Relaxed structures from a DFT study of S on O's site in WO3 (P21/c)

They can include metastable forms and reference structures, such as a clean host or a free molecule. Learned potentials proposed many of the starting structures, and made any amorphous part.

A periodic cell (O47SW16), relaxed in r2SCAN:
64
Lattice="0 -10.3897 0 10.5708 0 0.0118 5.0934 -5.1948 7.7434" pbc="T T T"
O 3.816 -6.864 0.057
O 9.256 -6.81 0.063
O 3.953 -1.595 0.073
O 9.179 -1.635 0.071
O 10.325 -10.202 1.573
O 5.06 -4.999 1.557
W 6.534 -3.966 1.622
O 7.721 -10.54 1.741
O 5.035 -10.189 1.709
W 1.237 -9.171 1.65
W 6.515 -9.153 1.685
O 7.747 -5.355 1.735
O 2.441 -5.334 1.722
O 10.327 -5 1.732
W 1.235 -3.957 1.687
O 2.459 -10.545 1.753
O 5.481 -7.551 2.116
O 5.483 -2.39 2.124
W 3.924 -11.775 2.207
W 9.196 -11.759 2.239
O 8.069 -7.983 2.199
O 10.757 -7.6 2.164
W 3.925 -6.557 2.2
W 9.203 -6.581 2.219
O 2.785 -2.783 2.203
O 8.073 -2.772 2.245
O 10.756 -2.358 2.18
O 2.781 -7.958 2.294
O 11.585 -9.658 3.809
O 6.446 -9.351 3.848
O 6.463 -4.262 3.805
O 3.94 -11.427 3.934
O 9.205 -11.318 3.939
O 9.206 -6.238 3.944
O 4.052 -6.029 3.87
O 11.782 -4.18 3.87
S 12.591 -7.276 5.007
O 7.553 -12.755 5.459
W 11.781 -9.29 5.513
W 6.62 -3.939 5.516
O 4.928 -13.262 5.645
O 10.138 -13.232 5.605
O 12.833 -12.737 5.596
W 6.378 -8.945 5.562
O 4.838 -7.976 5.609
O 7.52 -7.54 5.596
W 11.692 -3.769 5.582
O 10.084 -8.137 5.684
O 13.27 -10.207 5.962
O 8.037 -4.981 5.954
W 14.531 -11.774 6.072
W 9.006 -11.608 6.106
O 5.337 -10.589 6.066
O 7.92 -10.167 6.058
W 9.23 -6.588 6.079
O 10.684 -5.471 6.051
O 5.456 -5.406 6.142
O 13.339 -4.856 6.134
O 10.594 -10.697 6.193
W 14.437 -6.298 6.156
O 11.669 -13.98 7.707
O 6.518 -13.946 7.699
O 6.378 -8.763 7.714
O 11.783 -8.783 7.658

A periodic cell (O47SW16, charge +2), relaxed in r2SCAN:
64
Lattice="0 -10.3897 0 10.5708 0 0.0118 5.0934 -5.1948 7.7434" pbc="T T T"
O 9.226 -6.734 0.022
O 9.184 -1.592 0.03
O 4.038 -1.531 0.027
O 3.832 -6.867 0.06
O 5.062 -5.007 1.607
W 6.543 -3.981 1.638
O 2.476 -10.543 1.733
O 10.356 -10.205 1.653
W 1.277 -9.181 1.651
W 6.54 -9.182 1.671
O 2.461 -5.352 1.744
O 7.749 -5.34 1.743
W 1.259 -3.982 1.679
O 7.74 -10.545 1.785
O 5.051 -10.191 1.766
O 10.34 -5.006 1.755
O 8.067 -7.969 2.132
O 5.481 -7.567 2.095
O 10.757 -7.594 2.13
O 2.807 -2.776 2.134
W 3.953 -11.785 2.216
W 3.942 -6.581 2.236
W 9.23 -6.595 2.211
O 8.077 -2.774 2.222
O 5.492 -2.389 2.155
O 10.772 -2.38 2.152
W 9.227 -11.783 2.25
O 2.782 -7.96 2.314
O 6.443 -4.234 3.834
O 3.901 -11.414 3.942
O 11.707 -9.494 3.885
O 6.491 -9.306 3.872
O 4.052 -6.11 3.935
O 11.85 -4.149 3.87
O 9.249 -11.393 3.966
O 9.22 -6.285 3.953
S 12.213 -6.894 5.133
O 7.57 -12.784 5.484
W 6.405 -3.827 5.532
O 10.156 -13.354 5.643
O 4.903 -13.225 5.613
O 12.8 -12.663 5.594
W 11.498 -9.266 5.608
W 6.314 -9.004 5.586
O 4.794 -8.018 5.58
W 11.76 -3.75 5.583
O 9.986 -8.271 5.653
O 7.506 -7.522 5.688
O 11.088 -5.862 5.885
O 5.389 -10.618 6.022
O 13.309 -10.052 6.004
W 9.015 -6.511 6.038
O 8.154 -4.946 5.98
W 8.963 -11.68 6.1
W 14.361 -11.547 6.058
O 7.986 -10.184 6.051
W 14.472 -6.254 6.124
O 5.553 -5.461 6.144
O 13.49 -4.752 6.138
O 10.679 -10.82 6.151
O 11.657 -14.111 7.665
O 6.503 -13.967 7.688
O 6.372 -8.817 7.693
O 11.737 -8.777 7.655

A periodic cell (O47SW16, charge +4), relaxed in r2SCAN:
64
Lattice="0 -10.3897 0 10.5708 0 0.0118 5.0934 -5.1948 7.7434" pbc="T T T"
O 6.333 -4.031 0.009
O 9.485 -1.392 0.046
O 9.219 -6.735 0.092
O 3.927 -1.578 0.086
O 2.826 -8.007 1.56
O 7.748 -10.573 1.71
O 5.05 -10.182 1.711
W 1.164 -9.209 1.714
W 6.564 -9.197 1.692
W 3.973 -6.668 1.726
O 2.477 -5.372 1.708
W 1.279 -3.996 1.694
O 10.345 -4.997 1.751
O 8.098 -2.836 1.76
O 2.401 -10.54 1.934
O 7.679 -5.386 1.906
W 6.476 -4.006 1.988
O 10.815 -7.57 2.119
O 5.512 -2.368 2.083
W 9.185 -1.472 2.14
O 10.304 -10.189 2.196
O 8.108 -7.995 2.245
O 5.467 -7.565 2.183
O 5.006 -4.985 2.221
O 2.803 -2.774 2.241
O 10.735 -2.385 2.231
W 3.915 -11.752 2.259
W 9.214 -6.58 2.266
O 3.452 -6.695 3.846
O 8.79 -11.74 3.93
O 6.475 -9.37 3.876
O 11.785 -4.167 3.894
O 6.773 -3.845 3.917
O 4 -11.417 3.975
O 12.347 -8.685 4.02
O 9.255 -6.228 3.982
S 12.572 -7.134 4.354
O 10.672 -10.686 5.429
O 5.372 -5.499 5.521
W 11.734 -14.123 5.593
O 10.156 -13.207 5.638
O 12.887 -12.734 5.615
W 6.428 -8.945 5.573
O 4.787 -8.087 5.648
O 7.579 -7.562 5.593
O 4.935 -13.221 5.669
O 10.37 -7.956 5.686
W 6.405 -3.915 5.68
W 8.913 -11.693 5.845
O 8.022 -10.152 5.986
O 13.317 -10.075 6.046
W 11.591 -9.302 5.956
W 14.451 -6.411 6.041
O 13.254 -5.065 6.004
O 7.503 -12.765 6.114
W 14.473 -11.587 6.13
O 5.412 -10.612 6.122
W 9.172 -6.395 6.131
O 10.629 -5.347 6.142
O 7.947 -4.987 6.067
O 6.071 -14.408 7.705
O 11.741 -13.958 7.734
O 9.467 -11.632 7.694
O 6.426 -8.771 7.733

A periodic cell (O47SW16, charge +1, atomic moments summing to 0.7 μB), relaxed in r2SCAN:
64
Lattice="0 -10.3897 0 10.5708 0 0.0118 5.0934 -5.1948 7.7434" pbc="T T T"
O 3.781 -6.873 0.039
O 9.282 -6.816 0.052
O 3.963 -1.596 0.057
O 9.174 -1.634 0.058
O 5.067 -5.002 1.54
O 10.347 -10.203 1.599
W 1.255 -9.166 1.636
W 6.542 -3.966 1.609
O 2.477 -10.533 1.729
O 7.736 -10.524 1.732
O 5.051 -10.195 1.706
W 6.521 -9.148 1.673
O 2.447 -5.32 1.715
O 7.753 -5.342 1.714
O 10.333 -5 1.732
W 1.232 -3.948 1.677
O 5.467 -7.547 2.106
O 5.476 -2.402 2.129
W 3.929 -11.774 2.209
W 9.196 -11.752 2.245
O 8.063 -7.966 2.191
O 10.756 -7.607 2.168
W 9.215 -6.581 2.216
W 3.927 -6.544 2.202
O 2.779 -2.769 2.191
O 8.062 -2.759 2.238
O 10.747 -2.356 2.179
O 2.779 -7.947 2.298
O 11.676 -9.631 3.848
O 6.472 -4.287 3.802
O 3.933 -11.421 3.937
O 9.198 -11.312 3.947
O 6.452 -9.333 3.851
O 9.208 -6.236 3.942
O 4.049 -6.022 3.877
O 11.781 -4.155 3.873
S 12.524 -7.218 4.949
O 7.519 -12.752 5.443
W 6.613 -3.984 5.512
W 11.676 -14.125 5.579
O 4.929 -13.279 5.633
O 10.119 -13.217 5.596
O 12.835 -12.717 5.605
W 11.729 -9.411 5.585
W 6.36 -8.927 5.558
O 4.8 -7.972 5.566
O 7.518 -7.534 5.602
O 10.12 -8.136 5.679
O 8.049 -4.981 5.95
O 5.346 -10.59 6.047
O 13.291 -10.17 5.99
W 3.986 -11.794 6.05
W 8.916 -11.642 6.088
O 7.915 -10.157 6.062
W 9.247 -6.592 6.07
W 14.444 -6.299 6.148
O 5.464 -5.417 6.146
O 10.677 -5.445 6.054
O 13.304 -4.894 6.118
O 10.584 -10.726 6.193
O 11.788 -8.754 7.641
O 11.668 -13.967 7.698
O 6.511 -13.946 7.684
O 6.355 -8.753 7.702

A periodic cell (O47SW16, charge +3, atomic moments summing to 1 μB), relaxed in r2SCAN:
64
Lattice="0 -10.3897 0 10.5708 0 0.0118 5.0934 -5.1948 7.7434" pbc="T T T"
O 6.42 -3.894 0.007
O 9.196 -6.749 0.071
O 3.906 -1.594 0.074
O 9.495 -1.389 0.053
O 2.8 -7.999 1.637
O 7.74 -10.58 1.704
O 5.037 -10.185 1.698
W 1.209 -9.168 1.707
W 6.556 -9.21 1.693
O 10.313 -4.977 1.736
W 1.264 -4.008 1.7
W 4.001 -6.634 1.781
O 2.444 -5.388 1.768
O 7.675 -5.389 1.846
O 2.395 -10.565 1.881
O 8.125 -2.824 1.872
W 6.515 -3.972 2.002
O 10.778 -7.546 2.071
O 4.996 -4.99 2.117
O 5.503 -2.357 2.084
W 9.233 -1.434 2.144
W 3.898 -11.76 2.246
O 10.322 -10.149 2.179
O 8.09 -8.002 2.25
O 5.462 -7.588 2.226
W 9.188 -6.58 2.249
O 2.81 -2.796 2.247
O 10.773 -2.371 2.224
O 8.886 -11.66 3.922
O 6.47 -9.404 3.883
O 12.253 -8.738 3.948
O 3.405 -6.769 3.931
O 11.767 -4.179 3.891
O 6.722 -3.917 3.9
O 3.979 -11.405 3.962
O 9.235 -6.22 3.967
S 12.481 -7.194 4.345
O 4.909 -13.229 5.649
O 10.158 -13.228 5.632
O 12.869 -12.742 5.604
O 10.741 -10.686 5.582
W 6.425 -8.968 5.58
O 7.551 -7.567 5.578
O 5.379 -5.494 5.597
W 11.735 -3.757 5.594
W 6.477 -14.206 5.705
O 4.789 -8.105 5.666
O 10.29 -7.995 5.668
W 9.018 -11.627 5.848
O 7.515 -12.731 5.99
O 8.043 -10.141 6.007
O 13.339 -10.072 6.017
W 11.654 -9.223 5.966
W 14.503 -6.397 6.041
O 13.234 -5.1 5.989
O 7.942 -4.995 6.048
W 14.476 -11.613 6.11
O 5.421 -10.637 6.123
W 9.161 -6.418 6.117
O 10.62 -5.374 6.14
O 6.112 -14.343 7.693
O 11.735 -13.962 7.734
O 9.394 -11.727 7.732
O 6.442 -8.795 7.733

A periodic cell (O47SW16, charge +6), relaxed in r2SCAN:
64
Lattice="0 -10.3897 0 10.5708 0 0.0118 5.0934 -5.1948 7.7434" pbc="T T T"
O 9.242 -6.62 0.083
O 9.234 -1.904 0.138
O 4.073 -1.378 0.09
O 7.728 -10.618 1.445
O 2.32 -5.375 1.446
O 10.263 -10.268 1.594
W 6.748 -9.168 1.635
W 3.703 -6.46 1.552
O 4.995 -5.132 1.588
W 1.208 -9.187 1.651
W 6.539 -3.946 1.692
W 1.287 -3.718 1.665
O 2.4 -10.553 1.757
O 7.709 -5.281 1.805
O 5.04 -9.971 1.944
O 10.355 -4.945 1.883
O 2.749 -2.727 2.033
O 2.676 -7.926 2.15
W 9.189 -11.756 2.185
W 4.032 -11.569 2.214
O 7.853 -7.833 2.167
O 10.604 -7.671 2.158
W 9.306 -6.422 2.249
O 5.373 -2.398 2.169
O 7.96 -2.697 2.306
O 10.681 -2.378 2.351
O 4.711 -7.095 3.199
O 11.67 -9.454 3.848
O 3.852 -11.397 3.945
O 9.079 -11.183 3.919
O 6.705 -9.406 3.895
O 6.295 -4.266 3.863
O 12.04 -4.217 3.853
O 9.188 -6.218 3.977
S 3.976 -8.175 4.066
O 13.401 -7.35 4.798
O 10.261 -13.155 5.358
O 7.567 -12.801 5.428
O 4.942 -7.981 5.363
W 11.85 -3.806 5.531
W 11.575 -9.255 5.585
W 6.741 -9.119 5.618
W 6.339 -3.897 5.561
O 4.941 -13.161 5.677
O 12.933 -12.758 5.671
W 9.049 -11.837 5.716
O 10.454 -7.85 5.697
O 7.728 -7.622 5.705
O 5.387 -10.528 6.028
O 13.324 -9.984 5.998
O 10.675 -5.253 6.014
O 7.963 -4.951 5.991
W 14.43 -11.494 6.117
O 10.608 -10.656 6.075
W 9.182 -6.303 6.103
O 8.049 -10.256 6.192
O 5.385 -5.499 6.19
O 13.274 -5.082 6.219
W 14.439 -6.41 6.285
O 9.083 -12.282 7.637
O 6.416 -13.997 7.69
O 11.595 -13.89 7.715
O 11.76 -8.776 7.74
O 6.23 -8.644 7.688

A periodic cell (O47SW16, charge +5, atomic moments summing to 1 μB), relaxed in r2SCAN:
64
Lattice="0 -10.3897 0 10.5708 0 0.0118 5.0934 -5.1948 7.7434" pbc="T T T"
O 6.655 -8.742 0.017
O 9.229 -6.579 0.082
O 9.391 -1.867 0.087
O 3.868 -1.544 0.09
O 2.463 -5.344 1.581
W 1.322 -3.942 1.573
O 7.757 -10.636 1.659
O 10.306 -10.224 1.657
W 11.664 -9.026 1.698
O 5.031 -4.994 1.703
W 6.399 -3.803 1.712
O 2.39 -10.534 1.844
O 5.074 -10.17 1.793
W 4.015 -6.695 1.753
W 6.623 -9.286 1.937
O 7.707 -5.291 1.883
O 10.418 -4.929 1.874
O 2.814 -7.983 2.072
O 10.732 -7.535 2.099
O 5.435 -2.328 2.131
W 9.287 -11.847 2.201
O 8.096 -7.962 2.183
O 5.502 -7.564 2.198
O 8.091 -2.784 2.234
W 3.739 -11.66 2.257
W 9.065 -6.425 2.251
O 2.765 -2.82 2.296
O 10.824 -2.407 2.319
O 6.674 -9.479 3.839
O 9.152 -11.318 3.933
O 11.72 -9.274 3.915
O 3.582 -6.19 3.887
O 6.385 -4.137 3.888
O 3.868 -11.35 3.981
O 9.226 -6.204 3.994
S 12.625 -6.16 4.16
O 12.382 -4.662 4.434
O 4.913 -8.117 5.378
O 10.12 -13.256 5.457
O 7.484 -12.672 5.54
W 6.649 -9.043 5.612
O 7.571 -7.521 5.579
W 6.475 -3.926 5.612
O 4.872 -13.148 5.726
O 12.818 -12.7 5.684
W 11.674 -9.321 5.674
O 12.756 -6.769 5.665
W 8.955 -11.676 5.822
O 10.274 -7.962 5.759
W 11.628 -13.993 5.981
O 10.735 -10.786 6.002
O 13.353 -9.929 5.998
O 7.903 -4.956 5.983
W 14.556 -11.603 6.098
O 5.474 -10.572 6.068
O 8.14 -10.062 6.088
W 4.087 -6.752 6.117
W 9.241 -6.483 6.126
O 5.158 -5.351 6.062
O 10.62 -5.323 6.214
O 6.36 -8.678 7.621
O 6.393 -13.99 7.693
O 9.114 -12.088 7.677
O 11.715 -8.768 7.716

A periodic cell (O47SW16, charge +6), relaxed in r2SCAN:
64
Lattice="0 -10.3897 0 10.5708 0 0.0118 5.0934 -5.1948 7.7434" pbc="T T T"
O 9.33 -6.644 0.048
O 3.962 -6.934 0.117
O 3.976 -1.431 0.124
O 6.631 -3.271 0.227
O 10.139 -9.953 1.194
W 11.545 -8.962 1.524
O 7.649 -5.371 1.639
W 1.318 -4.009 1.644
O 7.591 -10.603 1.748
W 6.397 -8.998 1.693
O 2.398 -5.478 1.673
O 4.969 -4.947 1.712
W 8.951 -1.331 1.723
O 4.918 -10.085 1.765
O 10.319 -4.883 1.787
W 6.448 -4.075 2.036
O 8.092 -7.971 2.066
O 2.845 -2.736 2.088
O 10.928 -2.139 2.084
W 4.092 -11.801 2.229
O 5.465 -7.47 2.173
O 10.782 -7.507 2.217
W 3.766 -6.679 2.186
W 9.106 -6.477 2.173
O 2.774 -8.146 2.262
O 8.18 -2.787 2.311
O 5.6 -2.314 2.395
O 12.185 -10.471 2.684
S 11.341 -11.625 3.335
O 9.903 -11.076 3.52
O 6.556 -9.339 3.779
O 11.914 -4.125 3.805
O 3.834 -11.368 3.904
O 3.833 -6.183 3.904
O 9.072 -6.197 3.882
O 6.489 -4.322 3.855
O 7.697 -12.756 5.391
O 10.265 -13.127 5.53
W 6.662 -9.158 5.516
W 6.511 -14.048 5.617
O 5.007 -13.099 5.576
O 5 -7.961 5.559
O 10.231 -8.024 5.623
O 7.655 -7.632 5.636
O 12.866 -7.591 5.617
W 11.914 -3.94 5.555
O 12.947 -12.814 5.682
O 8.05 -10.312 5.849
W 4.033 -6.498 5.841
O 5.319 -10.509 5.948
O 10.603 -5.366 5.947
O 13.133 -10.149 5.985
O 13.242 -5.067 6.039
O 7.937 -4.986 6.02
W 14.354 -11.512 6.065
W 9.083 -6.36 6.108
O 5.335 -5.33 6.093
W 9.32 -11.729 6.179
W 11.727 -8.809 6.228
O 10.666 -10.539 6.27
O 6.62 -13.82 7.617
O 11.606 -14.013 7.712
O 6.437 -8.869 7.68
O 14.276 -6.941 7.736

A periodic cell (O47SW16, charge +6), relaxed in r2SCAN:
64
Lattice="0 -10.3897 0 10.5708 0 0.0118 5.0934 -5.1948 7.7434" pbc="T T T"
O 9.378 -7.078 0.129
O 3.852 -6.783 0.075
O 6.627 -3.48 0.052
O 9.168 -1.538 0.089
O 7.72 -5.495 1.534
O 4.893 -10.243 1.624
W 1.147 -9.015 1.594
O 10.395 -10.197 1.697
W 6.337 -9.059 1.713
O 10.264 -5.075 1.716
O 5.083 -5.007 1.727
W 11.611 -3.855 1.682
O 7.667 -10.525 1.825
O 2.406 -5.268 1.78
W 4.071 -1.596 1.815
W 6.631 -4.135 1.874
O 5.346 -7.598 2.144
O 2.725 -2.72 2.05
O 10.654 -2.369 2.129
W 9.025 -11.676 2.247
W 9.16 -6.644 2.208
W 3.723 -6.436 2.229
O 7.998 -7.993 2.251
O 2.647 -7.929 2.252
O 8.026 -2.832 2.269
O 5.479 -2.491 2.302
O 10.725 -7.655 2.356
O 2.323 -10.384 2.491
S 3.216 -9.979 3.768
O 6.607 -4.445 3.823
O 3.886 -11.367 3.861
O 6.309 -9.421 3.864
O 9.07 -6.159 3.926
O 3.841 -6.128 3.94
O 11.76 -4.08 3.857
O 9.175 -11.337 3.954
O 12.752 -10.125 4.931
O 10.218 -8.06 5.329
O 4.997 -13.301 5.497
O 7.631 -12.912 5.483
W 6.618 -3.972 5.547
W 6.342 -8.991 5.566
O 4.869 -7.923 5.587
O 7.607 -7.665 5.574
W 11.694 -3.762 5.569
O 10.184 -13.167 5.651
O 12.845 -12.66 5.67
O 12.831 -7.596 5.657
W 9.148 -6.462 5.889
O 7.752 -10.328 6.04
W 11.641 -8.878 6.005
O 10.631 -5.453 5.964
O 13.226 -4.943 6.046
W 14.543 -12.001 6.143
W 9.067 -11.57 6.126
O 4.963 -10.508 6.069
W 14.402 -6.33 6.139
O 5.384 -5.377 6.134
O 10.568 -10.51 6.207
O 8.024 -5.072 6.157
O 6.487 -13.947 7.643
O 11.623 -14 7.742
O 6.281 -8.806 7.687
O 9.189 -6.99 7.714

A periodic cell (O47SW16, charge +4), relaxed in r2SCAN:
64
Lattice="0 -10.3897 0 10.5708 0 0.0118 5.0934 -5.1948 7.7434" pbc="T T T"
O 3.808 -6.935 0.045
O 4.007 -1.639 0.043
O 9.35 -6.875 0.055
O 6.678 -3.349 0.059
O 9.169 -1.69 0.054
W 1.24 -9.107 1.533
O 10.368 -10.173 1.575
O 7.733 -5.337 1.63
O 5.088 -4.967 1.596
W 1.209 -3.992 1.645
O 7.755 -10.558 1.737
O 2.451 -10.41 1.739
O 5.058 -10.277 1.686
W 6.492 -9.182 1.654
O 2.415 -5.436 1.722
O 10.316 -5.062 1.708
W 6.701 -3.932 1.943
O 5.297 -7.651 2.118
O 2.713 -2.771 2.115
O 10.687 -2.412 2.116
W 3.922 -11.822 2.209
W 9.251 -11.667 2.227
O 7.976 -7.934 2.168
W 9.222 -6.633 2.235
W 4.041 -6.326 2.203
O 10.704 -7.701 2.323
O 8.055 -2.76 2.349
O 5.413 -2.459 2.29
O 2.577 -7.949 2.688
O 6.487 -9.398 3.814
O 6.493 -4.393 3.82
O 11.782 -4.193 3.815
O 3.799 -11.404 3.91
O 9.309 -11.286 3.925
O 9.106 -6.174 3.916
O 4.078 -6.006 3.916
S 2.776 -8.765 4.098
O 13.014 -7.695 5.302
O 7.613 -12.861 5.408
O 4.959 -13.23 5.495
W 6.477 -9.014 5.518
O 10.328 -8.036 5.507
W 11.749 -3.829 5.525
O 10.233 -13.171 5.579
O 12.927 -12.842 5.603
O 4.987 -7.937 5.565
O 7.688 -7.671 5.563
W 6.429 -3.869 5.551
O 5.33 -10.603 5.995
O 7.944 -10.296 6.03
O 10.631 -5.405 6.019
O 13.221 -5.111 6.014
W 9.004 -11.751 6.094
W 14.432 -11.645 6.1
O 13.24 -10.215 6.145
W 11.603 -9.125 6.1
W 9.123 -6.4 6.085
W 14.482 -6.392 6.14
O 7.955 -5.021 6.09
O 10.623 -10.608 6.247
O 5.4 -5.358 6.252
O 6.489 -13.772 7.625
O 11.683 -14.024 7.691
O 6.393 -8.852 7.676

A periodic cell (O119SW40), relaxed in r2SCAN:
160
Lattice="5.0934 -10.3897 7.7434 -10.3788 -5.1948 -7.7494 5.4774 -10.3897 -7.7316" pbc="T T T"
W -3.65 -14.399 -13.959
O -1.05 -16.519 -11.574
S -3.68 -15.249 -11.58
O -6.28 -11.396 -11.563
W 1.543 -14.21 -9.952
O 0.022 -18.4 -9.933
O -2.568 -17.979 -9.905
O -5.267 -13.189 -9.867
O 0.012 -13.209 -9.907
O -2.59 -12.812 -9.938
W -3.742 -14.174 -9.706
W -1.063 -21.994 -9.406
O -2.235 -20.599 -9.425
O 0.473 -15.812 -9.41
W -6.355 -11.599 -9.392
W -1.058 -11.61 -9.397
O -4.843 -10.59 -9.41
O 0.449 -10.601 -9.407
O -7.526 -10.211 -9.44
O -2.235 -10.224 -9.429
W -1.055 -16.798 -9.34
O -2.185 -15.408 -9.18
O -4.9 -15.777 -9.128
O 1.5 -19.156 -7.777
O 1.518 -13.962 -7.784
O -3.782 -8.766 -7.787
O -1.12 -22.426 -7.7
O -1.06 -17.302 -7.653
O -3.757 -13.875 -7.689
O 4.108 -12.053 -7.698
O -6.426 -12.011 -7.682
O -1.147 -12.037 -7.692
O -6.385 -6.87 -7.716
O -7.916 -5.364 -6.271
O 5.211 -10.208 -6.218
O 2.614 -20.972 -6.053
O -0.063 -20.602 -6.056
W 1.444 -19.579 -6.073
O -2.669 -15.782 -6.059
O -0.074 -15.396 -6.078
W 1.435 -14.383 -6.079
O -2.675 -10.58 -6.056
O -5.357 -10.199 -6.063
O -0.077 -10.193 -6.076
W -3.846 -9.191 -6.081
W 1.427 -9.177 -6.079
O 2.613 -15.767 -6.044
O 5.211 -15.381 -6.042
W -3.852 -14.415 -5.993
O 2.61 -10.566 -6.039
O 2.933 -23.588 -5.563
O 0.363 -23.234 -5.564
O 0.358 -12.787 -5.568
O 5.631 -12.771 -5.574
O -7.635 -7.941 -5.562
O 0.358 -7.59 -5.562
W -1.145 -22.2 -5.528
O -2.326 -18.372 -5.525
O 2.961 -18.372 -5.544
O 0.373 -17.997 -5.51
W -1.15 -16.996 -5.523
W 4.117 -16.977 -5.524
O -2.326 -13.18 -5.484
O 2.952 -13.17 -5.515
O -4.946 -12.804 -5.509
W -6.463 -11.787 -5.525
W -1.173 -11.79 -5.526
W 4.097 -11.776 -5.525
O -2.33 -7.98 -5.55
O 2.958 -7.983 -5.544
O -4.936 -7.593 -5.548
W -6.445 -6.576 -5.548
W -1.173 -6.586 -5.531
O 1.412 -19.834 -3.911
O -3.9 -14.686 -3.931
O 1.379 -14.633 -3.926
O 6.683 -14.576 -3.897
O -3.881 -9.428 -3.927
O 1.386 -9.419 -3.916
O -3.914 -4.249 -3.923
O 4.06 -21.786 -3.823
O 4.072 -16.564 -3.815
O -1.213 -16.543 -3.824
O -6.518 -11.346 -3.823
O -1.189 -11.341 -3.827
O 4.1 -11.337 -3.816
O -1.211 -6.173 -3.824
O -2.769 -12.821 -2.279
W 1.355 -19.397 -2.209
W 6.636 -19.393 -2.201
O -0.171 -18.392 -2.206
O 5.109 -18.39 -2.167
O -2.779 -18.006 -2.208
O 2.514 -18.009 -2.188
O 7.792 -18.001 -2.188
W -3.936 -14.198 -2.225
W 1.352 -14.2 -2.221
W 6.648 -14.181 -2.186
O -5.464 -13.197 -2.24
O -0.18 -13.204 -2.183
O 2.509 -12.823 -2.223
W -3.936 -9.004 -2.22
W 1.352 -9.01 -2.206
O -0.177 -8.007 -2.168
O -2.772 -7.617 -2.194
O 2.509 -7.617 -2.183
W 1.346 -3.809 -2.21
O -0.18 -2.808 -2.182
O -2.781 -2.423 -2.224
O 5.128 -13.159 -2.143
O 8.133 -20.607 -1.686
W -1.252 -16.803 -1.666
W 4.033 -16.794 -1.657
O -5.04 -15.783 -1.654
O 0.255 -15.792 -1.669
O 5.54 -15.773 -1.677
O -2.44 -15.417 -1.679
O 2.851 -15.415 -1.691
W -1.259 -11.61 -1.67
O -5.027 -10.603 -1.684
O 0.246 -10.599 -1.665
O -2.44 -10.23 -1.692
O 2.829 -10.232 -1.688
W -1.254 -6.413 -1.659
O 0.262 -5.408 -1.678
O -2.42 -5.017 -1.699
W 4.02 -11.608 -1.592
O -3.968 -13.84 -0.156
O 1.309 -3.575 -0.053
O 6.602 -19.155 -0.043
O 1.337 -13.952 -0.048
O 6.619 -13.967 -0.028
O -1.35 -12.045 0.032
O 1.314 -8.78 -0.04
O 3.966 -17.211 0.05
O 3.841 -12.1 0.088
O -1.326 -6.82 0.05
O 2.424 -15.769 1.688
O 7.721 -15.776 1.711
O -0.26 -15.389 1.651
O 5.024 -15.392 1.681
W 1.25 -14.376 1.654
W 6.546 -14.396 1.677
O 2.417 -10.575 1.716
O -0.274 -10.211 1.674
O 5.019 -10.217 1.663
W 1.232 -9.196 1.666
O 2.42 -5.354 1.709
W 1.241 -3.972 1.659
O 0.153 -12.798 2.165
O 5.44 -12.797 2.176
W -1.382 -11.808 2.199
W 3.909 -11.806 2.225
O 2.749 -7.972 2.202
O 0.162 -7.596 2.177
O 2.746 -13.19 2.262
O 6.483 -14.623 3.826
O 1.188 -9.424 3.825
O 3.9 -11.354 3.925
W 3.829 -11.609 6.082
